Relaxed structures: InN

One point defect at a time was put into InN: N vacancy; In vacancy; Cu interstitial. The perfect cell has 32 atoms. Its lattice was held, and the atoms relaxed.

A neutral Cu interstitial in InN (F-43m), 32-atom cell, relaxed in r2SCAN (VASP):
{"group": "I-43m", "cell": {"a": 10.009}, "sites": [["Cu", "2a", 0, 0, 0], ["In", "8c", 0.2498, 0.2498, 0.2498], ["In", "12d", 0, 0.25, 0.5], ["In", "12e", 0, 0, 0.2618], ["N", "8c", 0.1244, 0.1244, 0.8756], ["N", "24g", 0.1228, 0.3731, 0.6269]]}

A neutral Cu interstitial in InN (F-43m), 32-atom cell, relaxed in PBEsol (Quantum ESPRESSO):
{"group": "I-43m", "cell": {"a": 9.956}, "sites": [["Cu", "2a", 0, 0, 0], ["In", "8c", 0.2498, 0.2498, 0.2498], ["In", "12d", 0, 0.25, 0.5], ["In", "12e", 0, 0, 0.262], ["N", "8c", 0.1244, 0.1244, 0.8756], ["N", "24g", 0.1227, 0.3731, 0.6269]]}
